Relaxed structures: FeAs2

Films of FeAs2 with (010) faces were cut to different thicknesses. Each has the bulk's composition, and bare surfaces. The in-plane lattice was held at the bulk's, and all atoms relaxed.

The (010) surface of FeAs2 (Pnnm), 8.8 Å film, relaxed in LDA (VASP) (doubtful):
9
Lattice="2.8282 0 0 0 5.2182 0 0 0 20.5183" pbc="T T F"
As 0 4.186 6.436
Fe 1.414 2.637 7.45
As 0 0.907 8.098
As 1.414 3.57 9.452
Fe 0 0 10.259
As 1.414 1.649 11.066
As 0 4.311 12.42
Fe 1.414 2.581 13.069
As 0 1.033 14.083

The (010) surface of FeAs2 (Pnnm), 8.8 Å film, relaxed in PBE (CP2K) (doubtful):
9
Lattice="2.8902 0 0 0 5.326 0 0 0 20.5183" pbc="T T F"
As 0 4.293 6.337
Fe 1.445 2.697 7.384
As 0 0.918 8.048
As 1.445 3.638 9.437
Fe 0 0 10.259
As 1.445 1.688 11.082
As 0 4.408 12.47
Fe 1.445 2.629 13.134
As 0 1.033 14.182

The (010) surface of FeAs2 (Pnnm), 11.7 Å film, relaxed in LDA (VASP) (doubtful):
12
Lattice="2.8282 0 0 0 5.2182 0 0 0 23.4553" pbc="T T F"
As 0 4.216 6.442
Fe 1.414 2.656 7.443
As 0 0.924 8.107
As 1.414 3.571 9.454
Fe 0 0.011 10.266
As 1.414 1.668 11.075
As 0 4.277 12.38
Fe 1.414 2.62 13.189
As 0 0.962 14.002
As 1.414 3.533 15.348
Fe 0 0.047 16.012
As 1.414 1.607 17.014

The (010) surface of FeAs2 (Pnnm), 11.7 Å film, relaxed in PBE (CP2K) (doubtful):
12
Lattice="2.8902 0 0 0 5.326 0 0 0 23.4553" pbc="T T F"
As 0 4.317 6.311
Fe 1.445 2.713 7.345
As 0 0.935 8.021
As 1.445 3.635 9.407
Fe 0 0.009 10.231
As 1.445 1.706 11.061
As 0 4.369 12.395
Fe 1.445 2.672 13.224
As 0 0.972 14.049
As 1.445 3.598 15.434
Fe 0 0.05 16.11
As 1.445 1.654 17.144

The (010) surface of FeAs2 (Pnnm), 14.7 Å film, relaxed in LDA (VASP) (doubtful):
15
Lattice="2.8282 0 0 0 5.2182 0 0 0 26.3923" pbc="T T F"
As 0 4.202 6.438
Fe 1.414 2.644 7.444
As 0 0.915 8.107
As 1.414 3.554 9.457
Fe 0 5.214 10.258
As 1.414 1.651 11.085
As 0 4.279 12.38
Fe 1.414 2.609 13.196
As 0 0.939 14.012
As 1.414 3.567 15.307
Fe 0 0.004 16.134
As 1.414 1.664 16.935
As 0 4.303 18.285
Fe 1.414 2.574 18.948
As 0 1.016 19.955

The (010) surface of FeAs2 (Pnnm), 14.7 Å film, relaxed in PBE (CP2K) (doubtful):
15
Lattice="2.8902 0 0 0 5.326 0 0 0 26.3923" pbc="T T F"
As 0 4.307 6.277
Fe 1.445 2.702 7.313
As 0 0.924 7.989
As 1.445 3.621 9.375
Fe 0 5.321 10.192
As 1.445 1.691 11.035
As 0 4.374 12.363
Fe 1.445 2.663 13.196
As 0 0.952 14.029
As 1.445 3.635 15.358
Fe 0 0.005 16.2
As 1.445 1.705 17.018
As 0 4.402 18.404
Fe 1.445 2.624 19.08
As 0 1.02 20.115

The (010) surface of FeAs2 (Pnnm), 17.6 Å film, relaxed in LDA (VASP) (doubtful):
18
Lattice="2.8282 0 0 0 5.2182 0 0 0 29.3293" pbc="T T F"
As 0 4.211 6.44
Fe 1.414 2.652 7.444
As 0 0.922 8.107
As 1.414 3.562 9.458
Fe 0 0.005 10.259
As 1.414 1.659 11.085
As 0 4.292 12.382
Fe 1.414 2.62 13.191
As 0 0.951 14.021
As 1.414 3.56 15.308
Fe 0 0.011 16.138
As 1.414 1.683 16.947
As 0 4.268 18.244
Fe 1.414 2.614 19.07
As 0 0.953 19.872
As 1.414 3.531 21.222
Fe 0 0.042 21.885
As 1.414 1.602 22.89

The (010) surface of FeAs2 (Pnnm), 17.6 Å film, relaxed in PBE (CP2K) (doubtful):
18
Lattice="2.8902 0 0 0 5.326 0 0 0 29.3293" pbc="T T F"
As 0 4.314 6.245
Fe 1.445 2.71 7.28
As 0 0.932 7.956
As 1.445 3.628 9.343
Fe 0 0.003 10.161
As 1.445 1.698 11.002
As 0 4.384 12.332
Fe 1.445 2.673 13.16
As 0 0.963 14.003
As 1.445 3.626 15.326
Fe 0 0.01 16.17
As 1.445 1.721 16.997
As 0 4.361 18.327
Fe 1.445 2.666 19.168
As 0 0.965 19.987
As 1.445 3.595 21.373
Fe 0 0.047 22.049
As 1.445 1.651 23.084
